Relaxed structures: NaSnN

A uniaxial stress strained NaSnN along [0001]. Positive strain is tensile. The atoms and the rest of the lattice relaxed, so that the only stress is the imposed one.

NaSnN (P63mc), relaxed in revPBE (GPAW):
{"group": "P6_3mc", "cell": {"a": 3.382, "c": 11.147}, "sites": [["N", "2b", "1/3", "2/3", 0.5987], ["Na", "2b", "1/3", "2/3", 0.2446], ["Sn", "2a", 0, 0, 0.0014]]}

NaSnN (P63mc), -1% uniaxial strain along [0001], relaxed in PBEsol (VASP):
{"group": "P6_3mc", "cell": {"a": 3.324, "c": 10.777}, "sites": [["N", "2b", "1/3", "2/3", 0.5994], ["Na", "2b", "1/3", "2/3", 0.2455], ["Sn", "2a", 0, 0, 0.4998]]}

NaSnN (P63mc), -1% uniaxial strain along [0001], relaxed in revPBE (GPAW):
{"group": "P6_3mc", "cell": {"a": 3.385, "c": 11.038}, "sites": [["N", "2b", "1/3", "2/3", 0.5987], ["Na", "2b", "1/3", "2/3", 0.2451], ["Sn", "2a", 0, 0, 0.0008]]}

NaSnN (P63mc), -2% uniaxial strain along [0001], relaxed in PBEsol (VASP):
{"group": "P6_3mc", "cell": {"a": 3.327, "c": 10.668}, "sites": [["N", "2b", "1/3", "2/3", 0.5995], ["Na", "2b", "1/3", "2/3", 0.246], ["Sn", "2a", 0, 0, 0.4992]]}

NaSnN (P63mc), -2% uniaxial strain along [0001], relaxed in revPBE (GPAW):
{"group": "P6_3mc", "cell": {"a": 3.387, "c": 10.926}, "sites": [["N", "2b", "1/3", "2/3", 0.5988], ["Na", "2b", "1/3", "2/3", 0.2456], ["Sn", "2a", 0, 0, 0.0002]]}

NaSnN (P63mc), -3% uniaxial strain along [0001], relaxed in PBEsol (VASP):
{"group": "P6_3mc", "cell": {"a": 3.33, "c": 10.559}, "sites": [["N", "2b", "1/3", "2/3", 0.5996], ["Na", "2b", "1/3", "2/3", 0.2464], ["Sn", "2a", 0, 0, 0.4987]]}

NaSnN (P63mc), -3% uniaxial strain along [0001], relaxed in revPBE (GPAW):
{"group": "P6_3mc", "cell": {"a": 3.391, "c": 10.815}, "sites": [["N", "2b", "1/3", "2/3", 0.5989], ["Na", "2b", "1/3", "2/3", 0.2461], ["Sn", "2a", 0, 0, 0.4996]]}

NaSnN (P63mc), -3% uniaxial strain along [0001], other dimensions held, relaxed in PBEsol (VASP):
{"group": "P6_3mc", "cell": {"a": 3.321, "c": 10.559}, "sites": [["N", "2b", "1/3", "2/3", 0.5997], ["Na", "2b", "1/3", "2/3", 0.2464], ["Sn", "2a", 0, 0, 0.4985]]}

NaSnN (P63mc), -3% uniaxial strain along [0001], other dimensions held, relaxed in revPBE (GPAW):
{"group": "P6_3mc", "cell": {"a": 3.382, "c": 10.815}, "sites": [["N", "2b", "1/3", "2/3", 0.599], ["Na", "2b", "1/3", "2/3", 0.2462], ["Sn", "2a", 0, 0, 0.4995]]}
